Relaxed structures: CoAl6

In CoAl6, every Co atom was replaced by Ni or Ir. Each began in the structure of CoAl6, and the atoms and the lattice relaxed within its symmetry.

CoAl6 (I4/mmm), relaxed in PBE (SIESTA):
{"group": "I4/mmm", "cell": {"a": 2.795, "c": 26.869}, "sites": [["Al", "4e", 0, 0, 0.0556], ["Al", "4e", 0, 0, 0.2114], ["Al", "4e", 0, 0, 0.3662], ["Co", "2b", 0, 0, 0.5]]}

NiAl6 (I4/mmm), relaxed in PBEsol (VASP):
{"group": "I4/mmm", "cell": {"a": 2.797, "c": 26.733}, "sites": [["Al", "4e", 0, 0, 0.0561], ["Al", "4e", 0, 0, 0.2115], ["Al", "4e", 0, 0, 0.3658], ["Ni", "2b", 0, 0, 0.5]]}

NiAl6 (I4/mmm), relaxed in PBE (SIESTA):
{"group": "I4/mmm", "cell": {"a": 2.807, "c": 26.882}, "sites": [["Al", "4e", 0, 0, 0.057], ["Al", "4e", 0, 0, 0.2118], ["Al", "4e", 0, 0, 0.3652], ["Ni", "2b", 0, 0, 0.5]]}

IrAl6 (I4/mmm), relaxed in PBEsol (VASP):
{"group": "I4/mmm", "cell": {"a": 2.845, "c": 27.006}, "sites": [["Al", "4e", 0, 0, 0.0599], ["Al", "4e", 0, 0, 0.2124], ["Al", "4e", 0, 0, 0.3633], ["Ir", "2b", 0, 0, 0.5]]}

IrAl6 (I4/mmm), relaxed in PBE (SIESTA):
{"group": "I4/mmm", "cell": {"a": 2.862, "c": 27.097}, "sites": [["Al", "4e", 0, 0, 0.0605], ["Al", "4e", 0, 0, 0.2126], ["Al", "4e", 0, 0, 0.3629], ["Ir", "2b", 0, 0, 0.5]]}
